Relaxed structures: TaCu

Films of TaCu were cut with (001), (100), (110) or (101) faces. Each has the bulk's composition, and bare surfaces. Indices refer to the conventional cell of the ordered crystal (P4/nmm). On the cubic axes of the simpler crystal in which Cu and Ta aren't told apart, (001) is of the type {100}, (100) is of the type {110}, (110) is of the type {100} and (101) is of the type {221}. The in-plane lattice was held at the bulk's, and all atoms relaxed.

The (001) surface of TaCu (P4/nmm), 15.1 Å film, relaxed in r2SCAN:
8
Lattice="2.7968 0 0 0 2.7968 0 0 0 25.8387" pbc="T T F"
Ta 1.398 0 6.531
Cu 0 1.398 8.363
Cu 1.398 0 9.862
Ta 0 1.398 11.779
Ta 1.398 0 14.06
Cu 0 1.398 15.977
Cu 1.398 0 17.476
Ta 0 1.398 19.308

The (001) surface of TaCu (P4/nmm), 15.1 Å film, relaxed in PBEsol:
8
Lattice="2.7807 0 0 0 2.7807 0 0 0 25.8387" pbc="T T F"
Ta 1.39 0 6.558
Cu 0 1.39 8.378
Cu 1.39 0 9.879
Ta 0 1.39 11.785
Ta 1.39 0 14.054
Cu 0 1.39 15.959
Cu 1.39 0 17.461
Ta 0 1.39 19.28

The (100) surface of TaCu (P4/nmm), 11.1 Å film, relaxed in r2SCAN:
16
Lattice="2.7968 0 0 0 7.5896 0 0 0 22.7325" pbc="T T F"
Cu 1.398 4.566 6.509
Ta 1.398 0.908 6.644
Cu 0 2.988 7.785
Ta 0 6.437 7.804
Cu 1.398 4.528 9.245
Ta 1.398 1.145 9.298
Cu 0 3.061 10.661
Ta 0 6.427 10.669
Ta 1.398 1.162 12.063
Cu 1.398 4.529 12.072
Ta 0 6.445 13.435
Cu 0 3.061 13.487
Ta 1.398 1.153 14.928
Cu 1.398 4.601 14.948
Ta 0 6.682 16.089
Cu 0 3.024 16.224

The (100) surface of TaCu (P4/nmm), 11.1 Å film, relaxed in PBEsol:
16
Lattice="2.7807 0 0 0 7.5563 0 0 0 22.7325" pbc="T T F"
Cu 1.39 4.533 6.542
Ta 1.39 0.913 6.671
Cu 0 2.963 7.823
Ta 0 6.404 7.825
Ta 1.39 1.134 9.318
Cu 1.39 4.513 9.26
Cu 0 3.041 10.665
Ta 0 6.396 10.671
Ta 1.39 1.16 12.062
Cu 1.39 4.515 12.067
Ta 0 6.422 13.415
Cu 0 3.043 13.473
Ta 1.39 1.153 14.907
Cu 1.39 4.594 14.91
Ta 0 6.643 16.061
Cu 0 3.024 16.19

The (110) surface of TaCu (P4/nmm), 7.9 Å film, relaxed in r2SCAN:
16
Lattice="7.5896 0 0 0 3.9552 0 0 0 18.8988" pbc="T T F"
Ta 1.024 0.989 6.525
Ta 6.566 2.966 6.525
Cu 4.562 0.989 6.575
Cu 3.028 2.966 6.575
Ta 6.439 0.989 8.446
Ta 1.15 2.966 8.446
Cu 3.034 0.989 8.474
Cu 4.555 2.966 8.474
Cu 4.555 0.989 10.424
Cu 3.034 2.966 10.424
Ta 1.15 0.989 10.453
Ta 6.439 2.966 10.453
Cu 3.028 0.989 12.323
Cu 4.562 2.966 12.323
Ta 6.566 0.989 12.374
Ta 1.024 2.966 12.374

The (110) surface of TaCu (P4/nmm), 7.9 Å film, relaxed in PBEsol:
16
Lattice="7.5563 0 0 0 3.9325 0 0 0 18.8988" pbc="T T F"
Ta 1.026 0.983 6.548
Ta 6.53 2.949 6.548
Cu 4.546 0.983 6.578
Cu 3.01 2.949 6.578
Cu 3.018 0.983 8.476
Ta 6.409 0.983 8.452
Ta 1.147 2.949 8.452
Cu 4.538 2.949 8.476
Ta 1.147 0.983 10.447
Cu 4.538 0.983 10.423
Cu 3.018 2.949 10.423
Ta 6.409 2.949 10.447
Cu 3.01 0.983 12.321
Cu 4.546 2.949 12.321
Ta 6.53 0.983 12.35
Ta 1.026 2.949 12.35

The (101) surface of TaCu (P4/nmm), 10.4 Å film, relaxed in r2SCAN:
16
Lattice="8.0885 0 0 0 2.7968 0 0 0 22.6541" pbc="T T F"
Cu 2.649 1.398 6.617
Ta 0.38 0 7.21
Ta 6.096 1.398 7.645
Cu 3.81 0 8.258
Cu 1.852 1.398 9.077
Ta 7.73 0 9.834
Ta 5.093 1.398 10.241
Cu 2.8 0 10.859
Cu 0.947 1.398 11.795
Ta 6.743 0 12.413
Ta 4.106 1.398 12.82
Cu 1.895 0 13.577
Cu 8.025 1.398 14.396
Ta 5.739 0 15.009
Ta 3.367 1.398 15.444
Cu 1.098 0 16.037

The (101) surface of TaCu (P4/nmm), 10.4 Å film, relaxed in PBEsol:
16
Lattice="8.0517 0 0 0 2.7807 0 0 0 22.6541" pbc="T T F"
Cu 2.639 1.39 6.636
Ta 0.384 0 7.231
Ta 6.054 1.39 7.668
Cu 3.786 0 8.285
Cu 1.83 1.39 9.091
Ta 7.685 0 9.839
Ta 5.065 1.39 10.247
Cu 2.793 0 10.87
Cu 0.937 1.39 11.784
Ta 6.716 0 12.407
Ta 4.096 1.39 12.815
Cu 1.9 0 13.564
Cu 7.995 1.39 14.369
Ta 5.728 0 14.986
Ta 3.346 1.39 15.423
Cu 1.091 0 16.018
